Relaxed structures: ScAg

Films of ScAg with (110) faces were cut to different thicknesses. Each has the bulk's composition, and bare surfaces. The in-plane lattice was held at the bulk's, and all atoms relaxed.

The (110) surface of ScAg (Pm-3m), 4.9 Å film, relaxed in PBE (GPAW):
4
Lattice="3.4349 0 0 0 4.8576 0 0 0 15.4302" pbc="T T F"
Sc 1.717 0 6.557
Ag 0 2.429 6.645
Ag 0 0 8.785
Sc 1.717 2.429 8.873

The (110) surface of ScAg (Pm-3m), 4.9 Å film, relaxed in PW91 (SIESTA):
4
Lattice="3.4278 0 0 0 4.8476 0 0 0 15.4302" pbc="T T F"
Sc 1.714 0 6.577
Ag 0 2.424 6.611
Ag 0 0 8.819
Sc 1.714 2.424 8.853

The (110) surface of ScAg (Pm-3m), 7.3 Å film, relaxed in PBE (GPAW):
6
Lattice="3.4349 0 0 0 4.8576 0 0 0 17.8604" pbc="T T F"
Sc 1.717 0 6.533
Ag 0 2.429 6.65
Ag 0 0 8.93
Sc 1.717 2.429 8.93
Ag 0 2.429 11.21
Sc 1.717 0 11.328

The (110) surface of ScAg (Pm-3m), 7.3 Å film, relaxed in PW91 (SIESTA):
6
Lattice="3.4278 0 0 0 4.8476 0 0 0 17.8604" pbc="T T F"
Sc 1.714 0 6.544
Ag 0 2.424 6.643
Ag 0 0 8.93
Sc 1.714 2.424 8.93
Ag 0 2.424 11.218
Sc 1.714 0 11.316

The (110) surface of ScAg (Pm-3m), 9.7 Å film, relaxed in PBE (GPAW):
8
Lattice="3.4349 0 0 0 4.8576 0 0 0 20.2906" pbc="T T F"
Sc 1.717 0 6.517
Ag 0 2.429 6.665
Ag 0 0 8.866
Sc 1.717 2.429 8.953
Sc 1.717 0 11.337
Ag 0 2.429 11.425
Ag 0 0 13.626
Sc 1.717 2.429 13.773

The (110) surface of ScAg (Pm-3m), 9.7 Å film, relaxed in PW91 (SIESTA):
8
Lattice="3.4278 0 0 0 4.8476 0 0 0 20.2906" pbc="T T F"
Sc 1.714 0 6.546
Ag 0 2.424 6.651
Ag 0 0 8.905
Sc 1.714 2.424 8.945
Sc 1.714 0 11.345
Ag 0 2.424 11.386
Ag 0 0 13.639
Sc 1.714 2.424 13.745

The (110) surface of ScAg (Pm-3m), 12.2 Å film, relaxed in PBE (GPAW):
10
Lattice="3.4349 0 0 0 4.8576 0 0 0 22.7209" pbc="T T F"
Sc 1.717 0 6.531
Ag 0 2.429 6.664
Ag 0 0 8.906
Sc 1.717 2.429 8.949
Sc 1.717 0 11.36
Ag 0 2.429 11.36
Ag 0 0 13.815
Sc 1.717 2.429 13.772
Ag 0 2.429 16.057
Sc 1.717 0 16.19

The (110) surface of ScAg (Pm-3m), 12.2 Å film, relaxed in PW91 (SIESTA):
10
Lattice="3.4278 0 0 0 4.8476 0 0 0 22.7209" pbc="T T F"
Sc 1.714 0 6.556
Ag 0 2.424 6.661
Ag 0 0 8.93
Sc 1.714 2.424 8.954
Sc 1.714 0 11.36
Ag 0 2.424 11.36
Ag 0 0 13.791
Sc 1.714 2.424 13.767
Ag 0 2.424 16.06
Sc 1.714 0 16.165
